Crystal record: CsIBr2 (R-3m)

The starting structure is a calculated one from the Open Quantum Materials Database.

The geometry is from HSE06 (our DFT code, 420 eV cutoff) under symmetry constraints. Single-point runs followed with r2SCAN+SOC (our DFT code). Values from r2SCAN (our DFT code) and the machine-learned potential MACE-MPA-0 follow a separate relaxation.

Computing times, on virtual CPUs of a shared AMD EPYC server
Method | k-points | One run
HSE06 (our DFT code) | 5×5×5 | 37 s on 2 CPUs
HSE06 (VASP) | 3×3×3 | not given
r2SCAN (our DFT code) | 5×5×5 | 20 s on 1 CPU
r2SCAN+SOC (our DFT code) | 5×5×5 | 26 s on 1 CPU
MACE-MPA-0 | n/a | under 1 s on 1 CPU
One run is the wall time to compute the 4-atom cell from scratch, at fixed geometry with those k-points, plus any analysis of its bands, orbitals and charges, which differs between methods. Semilocal runs correct the energies, forces and stresses of HSE06 (VASP) for a coarse k-mesh, and a single run's time leaves them out.

The formation energy's elemental references include the Br2 molecule and the I2 molecule.

Property | Method and value
Band gap (eV) | HSE06 gives 3.02, r2SCAN gives 2.15, r2SCAN+SOC gives 2.13
Formation energy (eV/atom) | HSE06 gives −1.122, r2SCAN gives −1.275, MACE-MPA-0 gives −1.177
Volume per atom (Å³) | HSE06 gives 42.59, r2SCAN gives 40.78, MACE-MPA-0 gives 42.77
Bulk modulus (GPa) | MACE-MPA-0 gives 11
Harmonic-mean electron mass (m_e) | r2SCAN gives 0.882, r2SCAN+SOC gives 0.908
Harmonic-mean hole mass (m_e) | r2SCAN gives 1.46, r2SCAN+SOC gives 1.82
Shear modulus (GPa) | MACE-MPA-0 gives 4
Debye temperature from elasticity (K) | MACE-MPA-0 gives 92

In HSE06 the gap is indirect. VdW-DF3-opt1 in the program Quantum ESPRESSO disagrees on the Debye temperature from elasticity, giving 123 K.

At 0 K, PBEsol in our DFT code finds no imaginary vibration at the zone centre.

data_CsIBr2
_symmetry_space_group_name_H-M 'R-3m'
_symmetry_Int_Tables_number 166
_cell_length_a 6.706
_cell_length_b 6.706
_cell_length_c 13.124
_cell_angle_alpha 90
_cell_angle_beta 90
_cell_angle_gamma 120
loop_
_atom_site_label
_atom_site_fract_x
_atom_site_fract_y
_atom_site_fract_z
Br1 0 0 0.2945
I1 0 0 0.5
Cs1 0 0 0